Relaxed structures: SnGe14Si

The amount of N in SnGe14Si was varied, by putting it in place of one Ge atom (site 13 of 14) in cells of 64 and 16 atoms. In each cell the atoms and the lattice relaxed.

SnGe14Si (P3m1), relaxed in HSE06:
{"group": "P3m1", "cell": {"a": 4.039, "c": 26.526}, "sites": [["Ge", "1a", 0, 0, 0.4279], ["Ge", "1a", 0, 0, 0.8296], ["Ge", "1b", "1/3", "2/3", 0.0429], ["Ge", "1b", "1/3", "2/3", 0.1977], ["Ge", "1b", "1/3", "2/3", 0.2898], ["Ge", "1b", "1/3", "2/3", 0.4586], ["Ge", "1b", "1/3", "2/3", 0.5513], ["Ge", "1b", "1/3", "2/3", 0.7061], ["Ge", "1b", "1/3", "2/3", 0.7987], ["Ge", "1b", "1/3", "2/3", 0.95], ["Ge", "1c", "2/3", "1/3", 0.0736], ["Ge", "1c", "2/3", "1/3", 0.1672], ["Ge", "1c", "2/3", "1/3", 0.5819], ["Ge", "1c", "2/3", "1/3", 0.6755], ["Si", "1a", 0, 0, 0.9212], ["Sn", "1a", 0, 0, 0.328]]}

N substituting for Ge (site 13 of 14) in SnGe14Si (P3m1), 1.79% N, relaxed in r2SCAN:
{"group": "P3m1", "cell": {"a": 8.031, "c": 26.312}, "sites": [["Ge", "1a", 0, 0, 0.4297], ["Ge", "1b", "1/3", "2/3", 0.0666], ["Ge", "1b", "1/3", "2/3", 0.1619], ["Ge", "1b", "1/3", "2/3", 0.5882], ["Ge", "1b", "1/3", "2/3", 0.6853], ["Ge", "1c", "2/3", "1/3", 0.0416], ["Ge", "1c", "2/3", "1/3", 0.1955], ["Ge", "1c", "2/3", "1/3", 0.288], ["Ge", "1c", "2/3", "1/3", 0.4603], ["Ge", "1c", "2/3", "1/3", 0.5534], ["Ge", "1c", "2/3", "1/3", 0.7077], ["Ge", "1c", "2/3", "1/3", 0.8], ["Ge", "1c", "2/3", "1/3", 0.9494], ["Ge", "3d", 0, 0.5, 0.4292], ["Ge", "3d", 0.0001, 0.5001, 0.8298], ["Ge", "3d", 0.1511, 0.3021, 0.8056], ["Ge", "3d", 0.162, 0.3239, 0.7117], ["Ge", "3d", 0.1621, 0.3242, 0.9439], ["Ge", "3d", 0.1636, 0.3273, 0.0378], ["Ge", "3d", 0.1671, 0.3342, 0.2879], ["Ge", "3d", 0.1672, 0.3345, 0.4606], ["Ge", "3d", 0.1675, 0.335, 0.1954], ["Ge", "3d", 0.1681, 0.3362, 0.5538], ["Ge", "3d", 0.3323, 0.1661, 0.0711], ["Ge", "3d", 0.3323, 0.1662, 0.5837], ["Ge", "3d", 0.3323, 0.1662, 0.1648], ["Ge", "3d", 0.3331, 0.1665, 0.6774], ["N", "1a", 0, 0, 0.834], ["Si", "1a", 0, 0, 0.9043], ["Si", "3d", 0.5005, 0.001, 0.9205], ["Sn", "1a", 0, 0, 0.3284], ["Sn", "3d", 0.5001, 0.0001, 0.3287]]}

N substituting for Ge (site 13 of 14) in SnGe14Si (P3m1), 1.79% N, relaxed in PBEsol:
{"group": "P3m1", "cell": {"a": 8.026, "c": 26.262}, "sites": [["Ge", "1a", 0, 0, 0.43], ["Ge", "1b", "1/3", "2/3", 0.0657], ["Ge", "1b", "1/3", "2/3", 0.1612], ["Ge", "1b", "1/3", "2/3", 0.5894], ["Ge", "1b", "1/3", "2/3", 0.6867], ["Ge", "1c", "2/3", "1/3", 0.0415], ["Ge", "1c", "2/3", "1/3", 0.1951], ["Ge", "1c", "2/3", "1/3", 0.2878], ["Ge", "1c", "2/3", "1/3", 0.4603], ["Ge", "1c", "2/3", "1/3", 0.5536], ["Ge", "1c", "2/3", "1/3", 0.7081], ["Ge", "1c", "2/3", "1/3", 0.8006], ["Ge", "1c", "2/3", "1/3", 0.949], ["Ge", "3d", 0.0018, 0.5009, 0.8295], ["Ge", "3d", 0.1494, 0.2987, 0.8064], ["Ge", "3d", 0.1616, 0.3231, 0.7123], ["Ge", "3d", 0.1618, 0.3236, 0.9433], ["Ge", "3d", 0.1634, 0.3269, 0.0373], ["Ge", "3d", 0.1671, 0.3343, 0.2878], ["Ge", "3d", 0.1674, 0.3348, 0.4607], ["Ge", "3d", 0.1677, 0.3355, 0.1951], ["Ge", "3d", 0.1686, 0.3373, 0.5541], ["Ge", "3d", 0.332, 0.166, 0.5838], ["Ge", "3d", 0.3321, 0.1661, 0.1646], ["Ge", "3d", 0.3322, 0.1661, 0.0708], ["Ge", "3d", 0.3332, 0.1666, 0.6775], ["Ge", "3d", 0.5, 0.0001, 0.4293], ["N", "1a", 0, 0, 0.8335], ["Si", "1a", 0, 0, 0.904], ["Si", "3d", 0.5005, 0.001, 0.9204], ["Sn", "1a", 0, 0, 0.3285], ["Sn", "3d", 0.5001, 0.0003, 0.3288]]}

N substituting for Ge (site 13 of 14) in SnGe14Si (P3m1), 7.14% N, relaxed in r2SCAN:
16
Lattice="3.9983 0 0 -1.9992 3.4822 0.0249 0 0.1853 25.7404" pbc="T T T"
Ge -0.012 2.445 0.806
Ge 1.988 1.271 1.641
Ge 1.988 1.262 4.112
Ge -0.012 2.423 4.957
Ge -0.012 2.397 7.389
Sn 3.987 0.078 8.462
Ge 1.988 3.544 11.139
Ge -0.012 2.372 11.956
Ge -0.012 2.364 14.408
Ge 1.988 1.193 15.224
Ge 1.988 1.108 17.711
Ge -0.012 2.269 18.539
Ge -0.012 2.186 21.048
N -0.012 0.391 21.542
Si -0.012 0.316 23.296
Ge -0.012 2.619 24.09

N substituting for Ge (site 13 of 14) in SnGe14Si (P3m1), 7.14% N, relaxed in PBEsol:
16
Lattice="3.991 0 0 -1.9955 3.4611 0.0155 0 0.1147 25.7197" pbc="T T T"
Ge -0.012 2.391 0.762
Ge 1.984 1.231 1.615
Ge 1.984 1.229 4.083
Ge -0.012 2.38 4.935
Ge -0.012 2.365 7.364
Sn 3.979 0.052 8.477
Ge 1.984 3.496 11.139
Ge -0.012 2.338 11.965
Ge -0.012 2.33 14.414
Ge 1.984 1.173 15.241
Ge 1.984 1.12 17.725
Ge -0.012 2.272 18.562
Ge -0.012 2.167 21.067
N -0.012 0.273 21.473
Si -0.012 0.197 23.233
Ge -0.012 2.495 24.026
